Computed properties of LuVCd (I4mm)

LuVCd was built from ScVCd (I4mm; itself made from Ti2Cd by substitution) by replacing Sc by Lu.

We optimised the atoms and lattice with plane-wave PBEsol in our DFT code, keeping the symmetry. We then ran r2SCAN (our DFT code) and all-electron LDA (FLEUR) on the result.

Computing times, on virtual CPUs of a shared Intel Xeon (Granite Rapids) server
Method | k-points | One run
PBEsol (our DFT code) | 13×13×13 | 2.3 min on 4 CPUs
LDA (FLEUR) | 13×13×13 | not given
r2SCAN (our DFT code) | 13×13×13 | 1.7 min on 4 CPUs
One run is the wall time to compute the 3-atom cell from scratch, at fixed geometry with those k-points, plus any analysis of its bands, orbitals and charges, which differs between methods.

The cell's proportions changed by 73% as it relaxed. The density of states is a broadened average over interpolated bands, and can be 20% or more from the value at the Fermi level itself. The Fermi velocity is from interpolated bands, which at times puts it 10 to 20% too low. Bulk LuVCd was computed with parallel spins. At its relaxed geometry under PBEsol, the lower of two antiparallel starts ends about 250 meV per magnetic atom lower, so the moment, gap and stability given are not the ground state's.

The crystal is tetragonal (I4mm). Its primitive cell in fractional coordinates:
a, b, c = 3.562, 3.562, 5.48 Å; α, β, γ = 108.96°, 71.04°, 90°
Lu 0.3273 0.6727 0.3454
V 0.6614 0.3386 0.6773
Cd 0.0114 0.9886 0.9773

Property | Method and value
Formation energy (eV/atom) | PBEsol gives 0.251
Spin moment per atom (μB) | PBEsol gives 1.12, r2SCAN gives 1.25, LDA gives 0.94
Volume per atom (Å³) | PBEsol gives 20.58
Density of states at E_F (states/eV per atom) | PBEsol gives 1.00, r2SCAN gives 0.52, LDA gives 1.46
Mean Fermi velocity (10⁵ m/s) | PBEsol gives 2.1, r2SCAN gives 2.6, LDA gives 1.7

It has no band gap in PBEsol, and the states at the Fermi level are mainly V d and Lu d. Local-orbital PBE in the program CP2K has no result, as it failed a test of convergence. The machine-learned potential SevenNet-l3i5 has no result, as it relaxes the parent to another structure.

In PBEsol it is unstable against its elements.